Computed properties of TiGeTe4 (P21212)

TiGeTe4 was modelled from GeO2 (Pbcn) by replacing O by Te, then replacing 50% of the Ge by Ti in an ordered pattern.

How was it computed?
The geometry is from r2SCAN (our DFT code, 500 eV cutoff) under symmetry constraints. Values from the hybrid HSE06 (our DFT code), PBEsol (our DFT code) and the hybrid HSE12+SOC (our DFT code) follow a separate relaxation.

Computing times, on virtual CPUs of a shared AMD EPYC server
Method | k-points | One run
r2SCAN (our DFT code) | 6×4×4 | 2.9 min on 1 CPU
r2SCAN (GPAW) | 6×4×4 | not given
PBEsol (our DFT code) | 6×4×4 | 1.7 min on 1 CPU
r2SCAN+SOC (our DFT code) | 6×4×4 | 3 min on 6 CPUs
HSE06 (our DFT code) | 6×4×4 | 2.3 min on 8 CPUs
HSE12+SOC (our DFT code) | 6×4×4 | 13 min on 16 CPUs
One run is the wall time to compute the 12-atom cell from scratch, at fixed geometry with those k-points, plus any analysis of its bands, orbitals and charges, which differs between methods.

HSE06 tends to make a metal's bands too wide and its moments too large, so a GGA is often nearer to measurement. HSE12+SOC tends to make a metal's bands too wide and its moments too large, so a GGA is often nearer to measurement. HSE12 is a refit of the screened hybrid HSE06, with more exact exchange. The density of states is a broadened average over interpolated bands, and can be 20% or more from the value at the Fermi level itself.

What does the calculation predict?
Method | Formation energy (eV/atom) | Volume per atom (Å³) | Density of states within 0.4 eV of E_F (states/eV per atom)
r2SCAN | −0.291 | 28.68 | 0.54
HSE06 | −0.277 | 28.29 | 0.36
PBEsol | −0.282 | 27.33 | 0.56
HSE12+SOC | n/a | 28.71 | 0.29

It has no band gap in r2SCAN, and the states at the Fermi level are mainly Te p and Ti d. It has none in HSE06 or HSE12+SOC either.

What is known of its stability?
At 0 K, r2SCAN finds it unstable, with imaginary vibration at the zone centre (down to 64i cm⁻¹), though local-orbital LDA in the program CP2K finds no imaginary vibration at the zone centre.

Where are the atoms?
The crystal is orthorhombic (P21212). Its primitive cell in POSCAR format:
TiGeTe4
1.0
5.8665 0 0
0 0 -7.9088
0 7.4175 0
Te Ti Ge
8 2 2
Direct
0.3026 0.1195 0.0418
0.736 0.8979 0.9192
0.1974 0.3805 0.5418
0.764 0.6021 0.4192
0.8026 0.3805 0.9582
0.236 0.6021 0.0808
0.6974 0.1195 0.4582
0.264 0.8979 0.5808
0 0.1222 0.75
0.5 0.3778 0.25
0 0.8919 0.25
0.5 0.6081 0.75